Relaxed structures: Cr3S4

Films of Cr3S4 with (001) faces were cut to different thicknesses. Each has the bulk's composition, and bare surfaces. The in-plane lattice was held at the bulk's, and all atoms relaxed.

Cr3S4 (C2/m), spin-polarized, not the ground state, relaxed in PBEsol (Quantum ESPRESSO):
{"group": "C2/m", "cell": {"a": 11.947, "b": 3.35, "c": 5.88, "beta": 118.18}, "sites": [["Cr", "2a", 0, 0, 0], ["Cr", "4i", 0.2434, 0.5, 0.7186], ["S", "4i", 0.1168, 0, 0.4506], ["S", "4i", 0.1315, 0.5, 0.9692]]}

The (001) surface of Cr3S4 (C2/m), 5.2 Å film, spin-polarized, not the ground state, relaxed in PBEsol (Quantum ESPRESSO):
7
Lattice="3.3506 0 0 -1.6753 5.975 0 0 0 17.6682" pbc="T T F"
S 1.675 2.292 6.724
S 0 4.678 7.994
Cr 1.675 0.897 8.316
Cr 1.675 3.195 8.834
Cr 1.675 5.494 9.352
S 0 1.713 9.674
S 1.675 4.099 10.944

The (001) surface of Cr3S4 (C2/m), 10.4 Å film, spin-polarized, not the ground state, relaxed in PBEsol (Quantum ESPRESSO):
14
Lattice="3.3506 0 0 -1.6753 5.975 0 0 0 22.8475" pbc="T T F"
S 1.675 2.923 6.566
Cr 1.675 0.948 7.504
S 0 4.851 8.629
Cr 1.675 3.257 8.823
S 0 1.549 8.996
Cr 1.675 5.494 10.275
S 1.675 3.357 11.164
S 1.675 0.254 11.683
Cr 0 4.092 12.573
S 0 2.062 13.851
Cr 1.675 0.354 14.025
S 1.675 4.735 14.218
Cr 1.675 2.664 15.343
S 1.675 0.688 16.282

The (001) surface of Cr3S4 (C2/m), 15.5 Å film, spin-polarized, not the ground state, relaxed in PBEsol (Quantum ESPRESSO):
21
Lattice="3.3506 0 0 -1.6753 5.975 0 0 0 28.0268" pbc="T T F"
S 1.675 2.915 6.562
Cr 1.675 0.956 7.524
S 0 4.847 8.615
Cr 1.675 3.259 8.816
S 0 1.55 9.002
Cr 1.675 5.495 10.268
S 1.675 3.356 11.152
S 1.675 0.268 11.67
Cr 0 4.105 12.551
S 0 2.071 13.855
Cr 1.675 0.416 14.013
S 1.675 4.735 14.171
Cr 1.675 2.701 15.476
S 1.675 0.563 16.357
S 0 3.451 16.874
Cr 0 1.311 17.758
S 1.675 5.256 19.025
Cr 0 3.547 19.211
S 1.675 1.96 19.411
Cr 0 5.85 20.503
S 0 3.892 21.465
